Relaxed structures: Rh4Co5

In Rh4Co5, a fraction x of the Rh atoms was replaced by Ru. Every composition used one cell of 9 atoms with 4 of these sites, and the atoms and the lattice relaxed.

RuRh3Co5 (Fmm2), spin-polarized, relaxed in PBEsol (VASP):
{"group": "Fmm2", "cell": {"a": 3.585, "b": 10.873, "c": 10.901}, "sites": [["Co", "4a", 0, 0, 0.0025], ["Co", "8c", 0, 0.1684, 0.1696], ["Co", "8c", 0, 0.171, 0.8291], ["Rh", "4a", 0, 0, 0.3319], ["Rh", "8c", 0, 0.1648, 0.5011], ["Ru", "4a", 0, 0, 0.666]]}

Ru2Rh2Co5 (Imm2), spin-polarized, relaxed in PBEsol (VASP):
{"group": "Imm2", "cell": {"a": 3.568, "b": 7.674, "c": 7.68}, "sites": [["Co", "2a", 0, 0, 0.3422], ["Co", "2a", 0, 0, 0.6643], ["Co", "2a", 0, 0, 0.9956], ["Co", "4d", 0, 0.3383, 0.9989], ["Rh", "4d", 0, 0.3324, 0.6662], ["Ru", "4d", 0, 0.3366, 0.3339]]}

Ru3RhCo5 (Fmm2), spin-polarized, relaxed in PBEsol (VASP):
{"group": "Fmm2", "cell": {"a": 3.563, "b": 10.79, "c": 10.802}, "sites": [["Co", "4a", 0, 0, 0.003], ["Co", "8c", 0, 0.1681, 0.167], ["Co", "8c", 0, 0.1701, 0.8317], ["Rh", "4a", 0, 0, 0.333], ["Ru", "4a", 0, 0, 0.6651], ["Ru", "8c", 0, 0.1679, 0.5007]]}

Ru4Co5 (I4/mmm), spin-polarized, relaxed in r2SCAN (VASP) (doubtful):
{"group": "I4/mmm", "cell": {"a": 7.802, "c": 3.622}, "sites": [["Co", "2a", 0, 0, 0], ["Co", "8i", 0, 0.341, 0], ["Ru", "8h", 0.167, 0.167, 0.5]]}

Ru4Co5 (I4/mmm), spin-polarized, relaxed in PBEsol (VASP):
{"group": "I4/mmm", "cell": {"a": 7.623, "c": 3.567}, "sites": [["Co", "2a", 0, 0, 0], ["Co", "8i", 0, 0.3363, 0], ["Ru", "8h", 0.1676, 0.1676, 0.5]]}
